Relaxed structures: V2AlC

Biaxial strain was applied to V2AlC in the (10-10) plane. Positive strain is tensile. The atoms and the rest of the lattice relaxed, so that the only stress is the imposed one.

V2AlC (P63/mmc), +0.75% biaxial strain in the (10-10) plane, relaxed in r2SCAN (VASP):
{"group": "Cmcm", "cell": {"a": 2.908, "b": 4.978, "c": 13.217}, "sites": [["Al", "4c", 0, 0.3308, 0.75], ["C", "4a", 0, 0, 0], ["V", "8f", 0, 0.3339, 0.0857]]}

V2AlC (P63/mmc), +0.75% biaxial strain in the (10-10) plane, relaxed in PBEsol (VASP):
{"group": "Cmcm", "cell": {"a": 2.903, "b": 4.971, "c": 13.128}, "sites": [["Al", "4c", 0, 0.3309, 0.75], ["C", "4a", 0, 0, 0], ["V", "8f", 0, 0.3339, 0.0846]]}

V2AlC (P63/mmc), +1.5% biaxial strain in the (10-10) plane, relaxed in r2SCAN (VASP):
{"group": "Cmcm", "cell": {"a": 2.929, "b": 4.957, "c": 13.315}, "sites": [["Al", "4c", 0, 0.3283, 0.75], ["C", "4a", 0, 0, 0], ["V", "8f", 0, 0.3345, 0.0852]]}

V2AlC (P63/mmc), +1.5% biaxial strain in the (10-10) plane, relaxed in PBEsol (VASP):
{"group": "Cmcm", "cell": {"a": 2.924, "b": 4.952, "c": 13.225}, "sites": [["Al", "4c", 0, 0.3287, 0.75], ["C", "4a", 0, 0, 0], ["V", "8f", 0, 0.3345, 0.0842]]}

V2AlC (P63/mmc), +2.25% biaxial strain in the (10-10) plane, relaxed in r2SCAN (VASP):
{"group": "Cmcm", "cell": {"a": 2.951, "b": 4.937, "c": 13.413}, "sites": [["Al", "4c", 0, 0.3259, 0.75], ["C", "4a", 0, 0, 0], ["V", "8f", 0, 0.3351, 0.0849]]}

V2AlC (P63/mmc), +2.25% biaxial strain in the (10-10) plane, relaxed in PBEsol (VASP):
{"group": "Cmcm", "cell": {"a": 2.946, "b": 4.934, "c": 13.323}, "sites": [["Al", "4c", 0, 0.3265, 0.75], ["C", "4a", 0, 0, 0], ["V", "8f", 0, 0.335, 0.0838]]}

V2AlC (P63/mmc), +2.25% biaxial strain in the (10-10) plane, other dimensions held, relaxed in r2SCAN (VASP):
{"group": "Cmcm", "cell": {"a": 2.951, "b": 4.999, "c": 13.413}, "sites": [["Al", "4c", 0, 0.3289, 0.75], ["C", "4a", 0, 0, 0], ["V", "8f", 0, 0.3343, 0.0843]]}

V2AlC (P63/mmc), +2.25% biaxial strain in the (10-10) plane, other dimensions held, relaxed in PBEsol (VASP):
{"group": "Cmcm", "cell": {"a": 2.946, "b": 4.99, "c": 13.323}, "sites": [["Al", "4c", 0, 0.3291, 0.75], ["C", "4a", 0, 0, 0], ["V", "8f", 0, 0.3344, 0.0834]]}
